Relaxed structures: MnNi3

In MnNi3, one Ni atom in 24 was replaced by Li, Ga or Ge. All runs used one cell of 32 atoms, in which the atoms and the lattice relaxed.

Li substituting for Ni in MnNi3 (Pm-3m), 1 in 24, spin-polarized, relaxed in r2SCAN:
{"group": "P4/mmm", "cell": {"a": 7.128, "c": 7.061}, "sites": [["Li", "1a", 0, 0, 0], ["Mn", "4j", 0.2525, 0.2525, 0], ["Mn", "4k", 0.2499, 0.2499, 0.5], ["Ni", "1b", 0, 0, 0.5], ["Ni", "1c", 0.5, 0.5, 0], ["Ni", "1d", 0.5, 0.5, 0.5], ["Ni", "2e", 0, 0.5, 0.5], ["Ni", "2f", 0, 0.5, 0], ["Ni", "8s", 0, 0.2516, 0.2513], ["Ni", "8t", 0.2506, 0.5, 0.2508]]}

Li substituting for Ni in MnNi3 (Pm-3m), 1 in 24, spin-polarized, relaxed in PBEsol:
{"group": "P4/mmm", "cell": {"a": 7.034, "c": 6.97}, "sites": [["Li", "1a", 0, 0, 0], ["Mn", "4j", 0.252, 0.252, 0], ["Mn", "4k", 0.2498, 0.2498, 0.5], ["Ni", "1b", 0, 0, 0.5], ["Ni", "1c", 0.5, 0.5, 0], ["Ni", "1d", 0.5, 0.5, 0.5], ["Ni", "2e", 0, 0.5, 0.5], ["Ni", "2f", 0, 0.5, 0], ["Ni", "8s", 0, 0.2507, 0.2506], ["Ni", "8t", 0.25, 0.5, 0.2506]]}

Li substituting for Ni in MnNi3 (Pm-3m), 1 in 24, spin-polarized, relaxed in r2SCAN+rVV10:
{"group": "P4/mmm", "cell": {"a": 7.099, "c": 7.035}, "sites": [["Li", "1a", 0, 0, 0], ["Mn", "4j", 0.2522, 0.2522, 0], ["Mn", "4k", 0.2499, 0.2499, 0.5], ["Ni", "1b", 0, 0, 0.5], ["Ni", "1c", 0.5, 0.5, 0], ["Ni", "1d", 0.5, 0.5, 0.5], ["Ni", "2e", 0, 0.5, 0.5], ["Ni", "2f", 0, 0.5, 0], ["Ni", "8s", 0, 0.2514, 0.2513], ["Ni", "8t", 0.2506, 0.5, 0.2508]]}

Li substituting for Ni in MnNi3 (Pm-3m), 1 in 24, spin-polarized, relaxed in HSE06:
{"group": "P4/mmm", "cell": {"a": 7.252, "c": 7.111}, "sites": [["Li", "1a", 0, 0, 0], ["Mn", "4j", 0.255, 0.255, 0], ["Mn", "4k", 0.2492, 0.2492, 0.5], ["Ni", "1b", 0, 0, 0.5], ["Ni", "1c", 0.5, 0.5, 0], ["Ni", "1d", 0.5, 0.5, 0.5], ["Ni", "2e", 0, 0.5, 0.5], ["Ni", "2f", 0, 0.5, 0], ["Ni", "8s", 0, 0.2508, 0.2496], ["Ni", "8t", 0.2506, 0.5, 0.2513]]}

Ga substituting for Ni in MnNi3 (Pm-3m), 1 in 24, spin-polarized, relaxed in r2SCAN:
{"group": "P4/mmm", "cell": {"a": 7.155, "c": 7.048}, "sites": [["Ga", "1a", 0, 0, 0], ["Mn", "4j", 0.256, 0.256, 0], ["Mn", "4k", 0.2498, 0.2498, 0.5], ["Ni", "1b", 0, 0, 0.5], ["Ni", "1c", 0.5, 0.5, 0], ["Ni", "1d", 0.5, 0.5, 0.5], ["Ni", "2e", 0, 0.5, 0.5], ["Ni", "2f", 0, 0.5, 0], ["Ni", "8s", 0, 0.252, 0.25], ["Ni", "8t", 0.2506, 0.5, 0.2516]]}

Ga substituting for Ni in MnNi3 (Pm-3m), 1 in 24, spin-polarized, relaxed in PBEsol:
{"group": "P4/mmm", "cell": {"a": 7.054, "c": 6.983}, "sites": [["Ga", "1a", 0, 0, 0], ["Mn", "4j", 0.2558, 0.2558, 0], ["Mn", "4k", 0.2498, 0.2498, 0.5], ["Ni", "1b", 0, 0, 0.5], ["Ni", "1c", 0.5, 0.5, 0], ["Ni", "1d", 0.5, 0.5, 0.5], ["Ni", "2e", 0, 0.5, 0.5], ["Ni", "2f", 0, 0.5, 0], ["Ni", "8s", 0, 0.2519, 0.2499], ["Ni", "8t", 0.2502, 0.5, 0.2513]]}

Ga substituting for Ni in MnNi3 (Pm-3m), 1 in 24, spin-polarized, relaxed in r2SCAN+rVV10:
{"group": "P4/mmm", "cell": {"a": 7.126, "c": 7.023}, "sites": [["Ga", "1a", 0, 0, 0], ["Mn", "4j", 0.2559, 0.2559, 0], ["Mn", "4k", 0.2498, 0.2498, 0.5], ["Ni", "1b", 0, 0, 0.5], ["Ni", "1c", 0.5, 0.5, 0], ["Ni", "1d", 0.5, 0.5, 0.5], ["Ni", "2e", 0, 0.5, 0.5], ["Ni", "2f", 0, 0.5, 0], ["Ni", "8s", 0, 0.252, 0.2501], ["Ni", "8t", 0.2506, 0.5, 0.2516]]}

Ga substituting for Ni in MnNi3 (Pm-3m), 1 in 24, spin-polarized, relaxed in HSE06:
{"group": "P4/mmm", "cell": {"a": 7.277, "c": 7.078}, "sites": [["Ga", "1a", 0, 0, 0], ["Mn", "4j", 0.2581, 0.2581, 0], ["Mn", "4k", 0.2498, 0.2498, 0.5], ["Ni", "1b", 0, 0, 0.5], ["Ni", "1c", 0.5, 0.5, 0], ["Ni", "1d", 0.5, 0.5, 0.5], ["Ni", "2e", 0, 0.5, 0.5], ["Ni", "2f", 0, 0.5, 0], ["Ni", "8s", 0, 0.2509, 0.2483], ["Ni", "8t", 0.2505, 0.5, 0.252]]}

Ge substituting for Ni in MnNi3 (Pm-3m), 1 in 24, spin-polarized, relaxed in r2SCAN:
{"group": "P4/mmm", "cell": {"a": 7.154, "c": 7.048}, "sites": [["Ge", "1a", 0, 0, 0], ["Mn", "4j", 0.2564, 0.2564, 0], ["Mn", "4k", 0.2499, 0.2499, 0.5], ["Ni", "1b", 0, 0, 0.5], ["Ni", "1c", 0.5, 0.5, 0], ["Ni", "1d", 0.5, 0.5, 0.5], ["Ni", "2e", 0, 0.5, 0.5], ["Ni", "2f", 0, 0.5, 0], ["Ni", "8s", 0, 0.2517, 0.2494], ["Ni", "8t", 0.2505, 0.5, 0.2517]]}

Ge substituting for Ni in MnNi3 (Pm-3m), 1 in 24, spin-polarized, relaxed in PBEsol:
{"group": "P4/mmm", "cell": {"a": 7.055, "c": 6.985}, "sites": [["Ge", "1a", 0, 0, 0], ["Mn", "4j", 0.2561, 0.2561, 0], ["Mn", "4k", 0.2498, 0.2498, 0.5], ["Ni", "1b", 0, 0, 0.5], ["Ni", "1c", 0.5, 0.5, 0], ["Ni", "1d", 0.5, 0.5, 0.5], ["Ni", "2e", 0, 0.5, 0.5], ["Ni", "2f", 0, 0.5, 0], ["Ni", "8s", 0, 0.2516, 0.249], ["Ni", "8t", 0.2501, 0.5, 0.2513]]}

Ge substituting for Ni in MnNi3 (Pm-3m), 1 in 24, spin-polarized, relaxed in r2SCAN+rVV10:
{"group": "P4/mmm", "cell": {"a": 7.125, "c": 7.024}, "sites": [["Ge", "1a", 0, 0, 0], ["Mn", "4j", 0.2562, 0.2562, 0], ["Mn", "4k", 0.2499, 0.2499, 0.5], ["Ni", "1b", 0, 0, 0.5], ["Ni", "1c", 0.5, 0.5, 0], ["Ni", "1d", 0.5, 0.5, 0.5], ["Ni", "2e", 0, 0.5, 0.5], ["Ni", "2f", 0, 0.5, 0], ["Ni", "8s", 0, 0.2517, 0.2495], ["Ni", "8t", 0.2505, 0.5, 0.2517]]}

Ge substituting for Ni in MnNi3 (Pm-3m), 1 in 24, spin-polarized, relaxed in HSE06:
{"group": "P4/mmm", "cell": {"a": 7.299, "c": 7.047}, "sites": [["Ge", "1a", 0, 0, 0], ["Mn", "4j", 0.2592, 0.2592, 0], ["Mn", "4k", 0.2497, 0.2497, 0.5], ["Ni", "1b", 0, 0, 0.5], ["Ni", "1c", 0.5, 0.5, 0], ["Ni", "1d", 0.5, 0.5, 0.5], ["Ni", "2e", 0, 0.5, 0.5], ["Ni", "2f", 0, 0.5, 0], ["Ni", "8s", 0, 0.2503, 0.247], ["Ni", "8t", 0.2504, 0.5, 0.2527]]}
